Relaxed structures: CaNbO3

In CaNbO3, one Ca atom in 6 was replaced by Na, Fe or Ag. All runs used one cell of 30 atoms, in which the atoms and the lattice relaxed.

CaNbO3 (R3c), relaxed in r2SCAN+rVV10:
{"group": "R3c", "cell": {"a": 5.599, "c": 13.583}, "sites": [["Ca", "6a", 0, 0, 0.0112], ["Nb", "6a", 0, 0, 0.2724], ["O", "18b", 0.0036, 0.4222, 0.0249]]}

CaNbO3 (R3c), relaxed in HSE06:
{"group": "R3c", "cell": {"a": 5.584, "c": 13.676}, "sites": [["Ca", "6a", 0, 0, 0.0087], ["Nb", "6a", 0, 0, 0.2729], ["O", "18b", 0.0038, 0.4271, 0.0256]]}

Na substituting for Ca in CaNbO3 (R3c), 1 in 6, relaxed in r2SCAN:
30
Lattice="-5.5892 0 0 2.7946 -4.8404 0 0 0 13.6419" pbc="T T T"
O 1.584 -2.744 0.295
O -1.21 -2.097 0.295
O -3.168 0 0.295
Na 0 0 0.297
Nb 0 -3.227 1.43
Ca -2.795 -1.613 2.379
O 1.159 -4.392 2.631
O -1.589 -3.648 2.631
O 0.429 -1.64 2.631
Nb 0 0 3.716
Ca 0 -3.227 4.72
O -3.226 -3.24 4.875
O -1.17 -1.174 4.875
O -3.987 -0.426 4.875
Nb -2.795 -1.613 5.989
O -1.613 -2.794 7.116
O 1.181 -2.046 7.116
O -2.363 0 7.116
Ca 0 0 7.118
Nb 0 -3.227 8.244
O -1.193 -4.414 9.357
O 1.625 -3.666 9.357
O -0.432 -1.6 9.357
Ca -2.795 -1.613 9.513
Nb 0 0 10.517
O -2.365 -3.2 11.602
O -4.383 -1.192 11.602
O -1.635 -0.448 11.602
Ca 0 -3.227 11.856
Nb -2.795 -1.613 12.803

Na substituting for Ca in CaNbO3 (R3c), 1 in 6, relaxed in PBEsol:
30
Lattice="-5.5647 0 0 2.7824 -4.8192 0 0 0 13.613" pbc="T T T"
O 1.572 -2.723 0.295
O -1.21 -2.096 0.295
O -3.144 0 0.295
Na 0 0 0.296
Nb 0 -3.213 1.434
Ca -2.782 -1.606 2.349
O 1.155 -4.372 2.628
O -1.582 -3.633 2.628
O 0.427 -1.633 2.628
Nb 0 0 3.716
Ca 0 -3.213 4.7
O -3.215 -3.227 4.87
O -1.163 -1.171 4.87
O -3.969 -0.422 4.87
Nb -2.782 -1.606 5.978
O -1.607 -2.784 7.101
O 1.175 -2.035 7.101
O -2.35 0 7.101
Ca 0 0 7.104
Nb 0 -3.213 8.224
O -1.188 -4.397 9.332
O 1.62 -3.649 9.332
O -0.432 -1.592 9.332
Ca -2.782 -1.606 9.505
Nb 0 0 10.486
O -2.356 -3.186 11.574
O -4.364 -1.186 11.574
O -1.627 -0.447 11.574
Ca 0 -3.213 11.856
Nb -2.782 -1.606 12.769

Na substituting for Ca in CaNbO3 (R3c), 1 in 6, relaxed in r2SCAN+rVV10:
30
Lattice="-5.5807 0 0 2.7904 -4.833 0 0 0 13.5765" pbc="T T T"
O 1.588 -2.75 0.294
O -1.203 -2.083 0.294
O -3.176 0 0.294
Na 0 0 0.294
Nb 0 -3.222 1.421
Ca -2.79 -1.611 2.383
O 1.154 -4.39 2.617
O -1.589 -3.638 2.617
O 0.434 -1.639 2.617
Nb 0 0 3.695
Ca 0 -3.222 4.706
O -3.226 -3.235 4.85
O -1.166 -1.176 4.85
O -3.979 -0.422 4.85
Nb -2.79 -1.611 5.959
O -1.613 -2.794 7.082
O 1.177 -2.039 7.082
O -2.354 0 7.082
Ca 0 0 7.083
Nb 0 -3.222 8.205
O -1.188 -4.411 9.314
O 1.624 -3.657 9.314
O -0.436 -1.598 9.314
Ca -2.79 -1.611 9.457
Nb 0 0 10.47
O -2.356 -3.195 11.548
O -4.379 -1.195 11.548
O -1.636 -0.443 11.548
Ca 0 -3.222 11.781
Nb -2.79 -1.611 12.744

Na substituting for Ca in CaNbO3 (R3c), 1 in 6, relaxed in HSE06:
30
Lattice="-5.5732 0 0 2.7866 -4.8266 0 0 0 13.6203" pbc="T T T"
O 1.566 -2.713 0.295
O -1.22 -2.114 0.295
O -3.133 0 0.295
Na 0 0 0.295
Nb 0 -3.218 1.428
Ca -2.787 -1.609 2.362
O 1.171 -4.359 2.626
O -1.574 -3.661 2.626
O 0.403 -1.633 2.626
Nb 0 0 3.712
Ca 0 -3.218 4.705
O -3.195 -3.231 4.869
O -1.177 -1.152 4.869
O -3.987 -0.444 4.869
Nb -2.787 -1.609 5.981
O -1.599 -2.768 7.106
O 1.189 -2.058 7.106
O -2.377 0 7.106
Ca 0 0 7.104
Nb 0 -3.218 8.229
O -1.2 -4.382 9.342
O 1.609 -3.675 9.342
O -0.409 -1.596 9.342
Ca -2.787 -1.609 9.502
Nb 0 0 10.498
O -2.384 -3.194 11.585
O -4.361 -1.165 11.585
O -1.615 -0.467 11.585
Ca 0 -3.218 11.847
Nb -2.787 -1.609 12.782

Fe substituting for Ca in CaNbO3 (R3c), 1 in 6, spin-polarized, relaxed in r2SCAN (doubtful: the run may have ended in a false, metastable or unconverged electronic or spin state):
30
Lattice="-5.5787 0 0 2.7894 -4.8313 0 0 0 13.5467" pbc="T T T"
O -0.665 -4.777 0.237
O 1.68 -3.019 0.237
O -1.015 -1.867 0.237
Nb 0 -3.221 1.414
O 1.103 -4.404 2.632
O -1.576 -3.584 2.632
O 0.473 -1.675 2.632
Ca -2.789 -1.61 2.699
Nb 0 0 3.648
Ca 0 -3.221 4.696
O -3.216 -3.22 4.821
O -1.182 -1.175 4.821
O -3.97 -0.436 4.821
Nb -2.789 -1.61 5.974
O 0.431 -4.824 7.086
O -1.603 -2.793 7.086
O 1.172 -2.046 7.086
Ca 0 0 7.136
Nb 0 -3.221 8.214
O -1.182 -4.418 9.336
O 1.628 -3.646 9.336
O -0.445 -1.598 9.336
Ca -2.789 -1.61 9.547
Nb 0 0 10.512
O -2.272 -3.132 11.546
O -4.366 -1.297 11.546
O -1.73 -0.402 11.546
Ca 0 -3.221 11.76
Nb -2.789 -1.61 12.823
Fe 0 0 13.058

Fe substituting for Ca in CaNbO3 (R3c), 1 in 6, spin-polarized, relaxed in PBEsol (doubtful):
30
Lattice="-5.5489 0 0 2.7744 -4.8055 0 0 0 13.5179" pbc="T T T"
O -0.618 -4.755 0.254
O 1.652 -2.963 0.254
O -1.035 -1.893 0.254
Nb 0 -3.204 1.421
O 1.101 -4.373 2.623
O -1.563 -3.573 2.623
O 0.462 -1.665 2.623
Ca -2.774 -1.602 2.694
Nb 0 0 3.645
Ca 0 -3.204 4.691
O -3.192 -3.199 4.802
O -1.183 -1.165 4.802
O -3.949 -0.442 4.802
Nb -2.774 -1.602 5.954
O 0.435 -4.794 7.063
O -1.595 -2.785 7.063
O 1.16 -2.031 7.063
Ca 0 0 7.134
Nb 0 -3.204 8.196
O -1.176 -4.394 9.311
O 1.619 -3.627 9.311
O -0.443 -1.59 9.311
Ca -2.774 -1.602 9.545
Nb 0 0 10.481
O -2.268 -3.115 11.528
O -4.339 -1.284 11.528
O -1.717 -0.406 11.528
Ca 0 -3.204 11.784
Nb -2.774 -1.602 12.797
Fe 0 0 12.945

Fe substituting for Ca in CaNbO3 (R3c), 1 in 6, spin-polarized, relaxed in r2SCAN+rVV10:
30
Lattice="-5.5629 0 0 2.7815 -4.8176 0 0 0 13.5009" pbc="T T T"
O -0.772 -4.695 0.183
O 1.67 -3.139 0.183
O -0.898 -1.802 0.183
Nb 0 -3.212 1.39
O 1.088 -4.397 2.619
O -1.57 -3.561 2.619
O 0.483 -1.677 2.619
Ca -2.781 -1.606 2.74
Nb 0 0 3.616
Ca 0 -3.212 4.677
O -3.21 -3.209 4.803
O -1.179 -1.175 4.803
O -3.955 -0.433 4.803
Nb -2.781 -1.606 5.957
O 0.434 -4.81 7.059
O -1.601 -2.789 7.059
O 1.167 -2.036 7.059
Ca 0 0 7.098
Nb 0 -3.212 8.187
O -1.185 -4.405 9.3
O 1.626 -3.642 9.3
O -0.44 -1.589 9.3
Ca -2.781 -1.606 9.551
Nb 0 0 10.483
O -2.286 -3.148 11.508
O -4.364 -1.264 11.508
O -1.694 -0.406 11.508
Ca 0 -3.212 11.704
Nb -2.781 -1.606 12.803
Fe 0 0 13.163

Ag substituting for Ca in CaNbO3 (R3c), 1 in 6, relaxed in r2SCAN (doubtful):
{"group": "P321", "cell": {"a": 5.593, "c": 13.654}, "sites": [["Ag", "1a", 0, 0, 0], ["Ca", "1b", 0, 0, 0.5], ["Ca", "2d", "1/3", "2/3", 0.3247], ["Ca", "2d", "1/3", "2/3", 0.8492], ["Nb", "2c", 0, 0, 0.2511], ["Nb", "2d", "1/3", "2/3", 0.0847], ["Nb", "2d", "1/3", "2/3", 0.5827], ["O", "3e", 0, 0.5677, 0], ["O", "3f", 0, 0.423, 0.5], ["O", "6g", 0.0882, 0.7581, 0.6636], ["O", "6g", 0.0932, 0.3423, 0.1733]]}

Ag substituting for Ca in CaNbO3 (R3c), 1 in 6, relaxed in PBEsol:
{"group": "P321", "cell": {"a": 5.564, "c": 13.618}, "sites": [["Ag", "1a", 0, 0, 0], ["Ca", "1b", 0, 0, 0.5], ["Ca", "2d", "1/3", "2/3", 0.3239], ["Ca", "2d", "1/3", "2/3", 0.8514], ["Nb", "2c", 0, 0, 0.2512], ["Nb", "2d", "1/3", "2/3", 0.085], ["Nb", "2d", "1/3", "2/3", 0.5827], ["O", "3e", 0, 0.5716, 0], ["O", "3f", 0, 0.4226, 0.5], ["O", "6g", 0.0877, 0.7579, 0.6635], ["O", "6g", 0.0926, 0.3429, 0.1735]]}

Ag substituting for Ca in CaNbO3 (R3c), 1 in 6, relaxed in r2SCAN+rVV10:
{"group": "P321", "cell": {"a": 5.585, "c": 13.581}, "sites": [["Ag", "1a", 0, 0, 0], ["Ca", "1b", 0, 0, 0.5], ["Ca", "2d", "1/3", "2/3", 0.3255], ["Ca", "2d", "1/3", "2/3", 0.8479], ["Nb", "2c", 0, 0, 0.2507], ["Nb", "2d", "1/3", "2/3", 0.0845], ["Nb", "2d", "1/3", "2/3", 0.5828], ["O", "3e", 0, 0.5696, 0], ["O", "3f", 0, 0.4222, 0.5], ["O", "6g", 0.0874, 0.7572, 0.6638], ["O", "6g", 0.0922, 0.3426, 0.1733]]}

Ag substituting for Ca in CaNbO3 (R3c), 1 in 6, relaxed in HSE06:
{"group": "P321", "cell": {"a": 5.577, "c": 13.64}, "sites": [["Ag", "1a", 0, 0, 0], ["Ca", "1b", 0, 0, 0.5], ["Ca", "2d", "1/3", "2/3", 0.3242], ["Ca", "2d", "1/3", "2/3", 0.8502], ["Nb", "2c", 0, 0, 0.2514], ["Nb", "2d", "1/3", "2/3", 0.0846], ["Nb", "2d", "1/3", "2/3", 0.5825], ["O", "3e", 0, 0.5625, 0], ["O", "3f", 0, 0.4268, 0.5], ["O", "6g", 0.0922, 0.762, 0.6635], ["O", "6g", 0.0974, 0.3414, 0.1732]]}
